Crystal record: ZnMgAsO4F (C2/c)

ZnMgAsO4F was derived from CaMgAsO4F (Cc) by replacing Ca by Zn.

HSE06: hybrid DFT (VASP), gave the structure
r2SCAN: meta-GGA DFT (VASP), relaxed for itself
SevenNet-0: machine-learned potential, relaxed for itself

Computing times, on virtual CPUs of a shared Intel Xeon server
Method | k-points | One run
HSE06 (VASP) | 3×3×2 | 4.9 min on 16 CPUs
r2SCAN (VASP) | 5×5×4 | 3.7 min on 6 CPUs
mTASK (VASP) | 5×5×4 | 7.5 min on 2 CPUs
mBJ (VASP) | 5×5×4 | 4.9 min on 2 CPUs
B3LYP (VASP) | 3×3×2 | 2.5 min on 16 CPUs
SevenNet-0 | n/a | under 1 s on 1 CPU
One run is the wall time to compute the 16-atom cell from scratch, at fixed geometry with those k-points, plus any analysis of its bands, orbitals and charges, which differs between methods. Semilocal runs correct the energies, forces and stresses of HSE06 (VASP) for a coarse k-mesh, and a single run's time leaves them out.

A machine-learned potential finds that this structure, once disturbed, distorts and gains at least 40 meV per atom. The HSE06 k-mesh is coarse, which can put its gap about 0.05 eV off.

The crystal is monoclinic (C2/c). Its primitive cell in POSCAR format:
ZnMgAsO4F
1.0
3.1182 -4.2924 -0.0553
3.1182 4.2924 -0.0553
-2.7442 0 6.8565
O F Mg Zn As
8 2 2 2 2
Direct
0.5437 0.1522 0.6003
0.1522 0.5437 0.1003
0.771 0.8978 0.3312
0.8978 0.771 0.8312
0.2275 0.1007 0.182
0.1007 0.2275 0.682
0.4548 0.8463 0.9129
0.8463 0.4548 0.4129
0.5992 0.3993 0.0066
0.3993 0.5992 0.5066
0.4993 0.4993 0.2566
0.4993 0.4993 0.7566
0.8451 0.1534 0.0066
0.1534 0.8451 0.5066
0.8117 0.1868 0.5066
0.1868 0.8117 0.0066

Method | Band gap (eV) | Formation energy (eV/atom) | Volume per atom (Å³) | Harmonic-mean electron mass (m_e)
HSE06 | 4.76 | −2.009 | 11.39 | 0.376
r2SCAN | 3.53 | −2.128 | 11.19 | 0.371
SevenNet-0 | n/a | −1.899 | 11.83 | n/a

In HSE06 the valence edge is mainly O p. mBJ in the program VASP disagrees on the harmonic-mean electron mass, giving 0.493 m_e.

At 0 K, SevenNet-0 finds it unstable, with imaginary vibration at the zone centre (down to 120i cm⁻¹).